Relaxed structures: Al4Hf3C6

Biaxial strain was applied to Al4Hf3C6 in the (0001) plane. Positive strain is tensile. Indices refer to the conventional cell of the ordered crystal (R-3m). The atoms and the rest of the lattice relaxed, so that the only stress is the imposed one.

Al4Hf3C6 (R-3m), +0.75% biaxial strain in the (0001) plane, relaxed in PBEsol:
{"group": "R-3m", "cell": {"a": 3.326, "c": 48.497}, "sites": [["Al", "6c", 0, 0, 0.1476], ["Al", "6c", 0, 0, 0.2324], ["C", "6c", 0, 0, 0.0823], ["C", "6c", 0, 0, 0.1924], ["C", "6c", 0, 0, 0.306], ["Hf", "3a", 0, 0, 0], ["Hf", "6c", 0, 0, 0.3875]]}

Al4Hf3C6 (R-3m), +1.5% biaxial strain in the (0001) plane, relaxed in PBEsol:
{"group": "R-3m", "cell": {"a": 3.351, "c": 48.343}, "sites": [["Al", "6c", 0, 0, 0.1476], ["Al", "6c", 0, 0, 0.2325], ["C", "6c", 0, 0, 0.0822], ["C", "6c", 0, 0, 0.1924], ["C", "6c", 0, 0, 0.306], ["Hf", "3a", 0, 0, 0], ["Hf", "6c", 0, 0, 0.3875]]}

Al4Hf3C6 (R-3m), +1.5% biaxial strain in the (0001) plane, other dimensions held, relaxed in PBEsol:
{"group": "R-3m", "cell": {"a": 3.351, "c": 48.653}, "sites": [["Al", "6c", 0, 0, 0.1476], ["Al", "6c", 0, 0, 0.2325], ["C", "6c", 0, 0, 0.0822], ["C", "6c", 0, 0, 0.1924], ["C", "6c", 0, 0, 0.306], ["Hf", "3a", 0, 0, 0], ["Hf", "6c", 0, 0, 0.3875]]}
